Pt3PdCoNiSi6 (Pm)

This crystal was built from Pt3PdNi2Si6 (Pmm2; itself made from NiSi by substitution) by replacing 50% of the Ni by Co in an ordered pattern.

r2SCAN: meta-GGA DFT, gave the structure
HSE06: hybrid DFT, relaxed for itself
PBEsol: plane-wave DFT, relaxed for itself
PET-OMat-S: machine-learned potential, relaxed for itself

Computing times, on virtual CPUs of a shared AMD EPYC server
Method | k-points | One run
r2SCAN | 10×3×7 | 3 min on 1 CPU
PBEsol | 10×3×7 | 1.7 min on 1 CPU
r2SCAN (second run) | 10×3×7 | 1.9 min on 1 CPU
HSE06 | 10×3×7 | 1.9 min on 6 CPUs
HISS | 10×3×7 | 2.6 min on 6 CPUs
PET-OMat-S | n/a | under 1 s on 1 CPU
One run is the wall time to compute the 12-atom cell from scratch, at fixed geometry with those k-points, plus any analysis of its bands, orbitals and charges, which differs between methods.

The properties listed below are for a state with no moment on Co or Ni. HSE06 tends to make a metal's bands too wide and its moments too large, so a GGA is often nearer to measurement. The density of states is a broadened average over interpolated bands, and can be 20% or more from the value at the Fermi level itself.

The crystal is monoclinic (Pm). Its primitive cell in fractional coordinates:
a, b, c = 3.333, 9.864, 4.882 Å; α, β, γ = 89.92°, 90°, 90°
Si 0 0.6636 0.151
Si 0.5 0.8096 0.834
Si 0 0.9996 0.1625
Si 0.5 0.1802 0.836
Si 0 0.3364 0.1467
Si 0.5 0.5102 0.8346
Co 0 0.6601 0.6785
Ni 0 0.3395 0.6784
Pd 0 0.0009 0.674
Pt 0.5 0.8279 0.3326
Pt 0.5 0.1755 0.3355
Pt 0.5 0.4965 0.3363

At 0 K, PBEsol finds no imaginary vibration at the zone centre.

Property | r2SCAN | HSE06 | PBEsol | PET-OMat-S
Formation energy (eV/atom) | −0.495 | −0.589 | −0.615 | −0.513
Volume per atom (Å³) | 13.38 | 13.22 | 13.23 | 13.68
Bulk modulus (GPa) | 190 | n/a | 198 | 173
Density of states within 0.4 eV of E_F (states/eV per atom) | 0.15 | 0.11 | 0.17 | n/a
Shear modulus (GPa) | 79 | n/a | 74 | 61
Debye temperature from elasticity (K) | 392 | n/a | 380 | 347

It has no band gap in r2SCAN. It has none in HSE06 or HISS either.